Relaxed structures: HgSnAs2

In HgSnAs2, a fraction x of the As atoms was replaced by Bi. Every composition used one cell of 8 atoms with 4 of these sites, and the atoms and the lattice relaxed.

Hg2Sn2BiAs3 (C2), relaxed in PBEsol:
{"group": "C2", "cell": {"a": 13.731, "b": 6.139, "c": 6.363, "beta": 117.49}, "sites": [["As", "2a", 0, 0.3993, 0], ["As", "4c", 0.2349, 0.3379, 0.7395], ["Bi", "2b", 0, 0.9333, 0.5], ["Hg", "4c", 0.1354, 0.1205, 0.3015], ["Sn", "4c", 0.1281, 0.6253, 0.8691]]}

HgSnBiAs (I212121), relaxed in PBEsol:
{"group": "I2_12_12_1", "cell": {"a": 6.239, "b": 6.445, "c": 12.923}, "sites": [["As", "4b", 0.25, 0.4843, 0], ["Bi", "4a", 0.2174, 0, 0.75], ["Hg", "4c", 0, 0.25, 0.5961], ["Sn", "4c", 0, 0.25, 0.1228]]}

Hg2Sn2Bi3As (C2), relaxed in PBEsol:
{"group": "C2", "cell": {"a": 13.991, "b": 6.315, "c": 6.717, "beta": 115.97}, "sites": [["As", "2a", 0, 0.8229, 0], ["Bi", "2b", 0, 0.2996, 0.5], ["Bi", "4c", 0.2335, 0.9446, 0.7228], ["Hg", "4c", 0.1174, 0.1283, 0.2455], ["Sn", "4c", 0.1215, 0.6158, 0.8434]]}
